Relaxed structures: Al4C3

In Al4C3, every Al atom was replaced by B or Sc. Each began in the structure of Al4C3, and the atoms and the lattice relaxed within its symmetry.

Sc4C3 (R-3m), relaxed in PBEsol (Quantum ESPRESSO):
{"group": "R-3m", "cell": {"a": 3.73, "c": 27.291}, "sites": [["C", "3a", 0, 0, 0], ["C", "6c", 0, 0, 0.2162], ["Sc", "6c", 0, 0, 0.1275], ["Sc", "6c", 0, 0, 0.294]]}
